Relaxed structures: MoReTe4

A uniaxial stress strained MoReTe4 along [010]. Positive strain is tensile. Indices refer to the conventional cell of the ordered crystal (Cm). The atoms and the rest of the lattice relaxed, so that the only stress is the imposed one.

MoReTe4 (Cm), unstable to distortion according to a learned potential, relaxed in PBE+D3(BJ) (VASP):
{"group": "Cm", "cell": {"a": 14.252, "b": 3.389, "c": 6.184, "beta": 100.05}, "sites": [["Mo", "2a", 0.4997, 0, 0.4545], ["Re", "2a", 0.0012, 0, 0.0536], ["Te", "2a", 0.1164, 0.5, 0.8727], ["Te", "2a", 0.1423, 0, 0.396], ["Te", "2a", 0.3575, 0.5, 0.2751], ["Te", "2a", 0.3849, 0, 0.7821]]}

MoReTe4 (Cm), -0.5% uniaxial strain along [010], relaxed in PBE+D3(BJ) (VASP):
{"group": "Cm", "cell": {"a": 14.279, "b": 3.372, "c": 6.199, "beta": 100.2}, "sites": [["Mo", "2a", 0.0003, 0.5, 0.546], ["Re", "2a", 0.4988, 0.5, 0.945], ["Te", "2a", 0.1147, 0.5, 0.2187], ["Te", "2a", 0.1427, 0, 0.7261], ["Te", "2a", 0.3575, 0.5, 0.6032], ["Te", "2a", 0.384, 0, 0.1271]]}

MoReTe4 (Cm), -1% uniaxial strain along [010], relaxed in PBE+D3(BJ) (VASP):
{"group": "Cm", "cell": {"a": 14.31, "b": 3.355, "c": 6.211, "beta": 100.33}, "sites": [["Mo", "2a", 0.4997, 0, 0.4539], ["Re", "2a", 0.0012, 0, 0.0562], ["Te", "2a", 0.1156, 0.5, 0.8731], ["Te", "2a", 0.1426, 0, 0.3973], ["Te", "2a", 0.3572, 0.5, 0.2729], ["Te", "2a", 0.3857, 0, 0.7806]]}

MoReTe4 (Cm), -1.5% uniaxial strain along [010], relaxed in PBE+D3(BJ) (VASP):
{"group": "Cm", "cell": {"a": 14.34, "b": 3.338, "c": 6.225, "beta": 100.46}, "sites": [["Mo", "2a", 0.0003, 0.5, 0.5463], ["Re", "2a", 0.4988, 0.5, 0.9425], ["Te", "2a", 0.1139, 0.5, 0.2201], ["Te", "2a", 0.1429, 0, 0.7282], ["Te", "2a", 0.3573, 0.5, 0.6021], ["Te", "2a", 0.3848, 0, 0.1268]]}

MoReTe4 (Cm), -1.5% uniaxial strain along [010], other dimensions held, relaxed in PBE+D3(BJ) (VASP):
{"group": "Cm", "cell": {"a": 14.252, "b": 3.338, "c": 6.184, "beta": 100.05}, "sites": [["Mo", "2a", 0.0003, 0.5, 0.5457], ["Re", "2a", 0.4987, 0.5, 0.9441], ["Te", "2a", 0.1152, 0.5, 0.2186], ["Te", "2a", 0.1436, 0, 0.7263], ["Te", "2a", 0.3567, 0.5, 0.6034], ["Te", "2a", 0.3835, 0, 0.1278]]}
